Relaxed structures: TiO2

In TiO2, every Ti atom was replaced by V, Zr, Sn or Hf. Each began in the structure of TiO2, and the atoms and the lattice relaxed within its symmetry.

TiO2 (C2/m), relaxed in LDA (SIESTA):
{"group": "C2/m", "cell": {"a": 12.088, "b": 3.708, "c": 6.488, "beta": 106.94}, "sites": [["O", "4i", 0.0585, 0, 0.3709], ["O", "4i", 0.1334, 0, 0.0031], ["O", "4i", 0.1385, 0.5, 0.705], ["O", "4i", 0.2366, 0.5, 0.3502], ["Ti", "4i", 0.1011, 0, 0.708], ["Ti", "4i", 0.1951, 0, 0.2847]]}

VO2 (C2/m), spin-polarized, relaxed in LDA (SIESTA):
{"group": "C2/m", "cell": {"a": 11.78, "b": 3.681, "c": 6.265, "beta": 106.97}, "sites": [["O", "4i", 0.0589, 0, 0.3639], ["O", "4i", 0.1327, 0.5, 0.6974], ["O", "4i", 0.1405, 0, 0.0044], ["O", "4i", 0.2352, 0.5, 0.3463], ["V", "4i", 0.1006, 0, 0.7048], ["V", "4i", 0.1995, 0, 0.2873]]}

SnO2 (C2/m), relaxed in PBE (VASP):
{"group": "C2/m", "cell": {"a": 13.238, "b": 4.028, "c": 6.884, "beta": 107.4}, "sites": [["O", "4i", 0.0617, 0, 0.3893], ["O", "4i", 0.1135, 0, 0.0025], ["O", "4i", 0.1485, 0.5, 0.7156], ["O", "4i", 0.2384, 0.5, 0.357], ["Sn", "4i", 0.1024, 0, 0.7127], ["Sn", "4i", 0.193, 0, 0.2893]]}

SnO2 (C2/m), relaxed in LDA (SIESTA):
{"group": "C2/m", "cell": {"a": 13.139, "b": 3.961, "c": 6.794, "beta": 108.04}, "sites": [["O", "4i", 0.0611, 0, 0.3917], ["O", "4i", 0.1048, 0, 0.0019], ["O", "4i", 0.1526, 0.5, 0.7232], ["O", "4i", 0.239, 0.5, 0.3593], ["Sn", "4i", 0.1036, 0, 0.7148], ["Sn", "4i", 0.1907, 0, 0.2891]]}

HfO2 (C2/m), relaxed in PBE (VASP):
{"group": "C2/m", "cell": {"a": 13.174, "b": 3.98, "c": 7.017, "beta": 107.11}, "sites": [["Hf", "4i", 0.1012, 0, 0.7107], ["Hf", "4i", 0.1933, 0, 0.2873], ["O", "4i", 0.059, 0, 0.377], ["O", "4i", 0.1304, 0, 0.0033], ["O", "4i", 0.1434, 0.5, 0.7079], ["O", "4i", 0.2388, 0.5, 0.3523]]}

HfO2 (C2/m), held on the lattice of TiO2, relaxed in PBE (VASP):
{"group": "C2/m", "cell": {"a": 12.288, "b": 3.76, "c": 6.626, "beta": 107.0}, "sites": [["Hf", "4i", 0.1025, 0, 0.7216], ["Hf", "4i", 0.1895, 0, 0.2806], ["O", "4i", 0.0614, 0, 0.3933], ["O", "4i", 0.0972, 0, 0.0055], ["O", "4i", 0.1517, 0.5, 0.7628], ["O", "4i", 0.2366, 0.5, 0.3545]]}
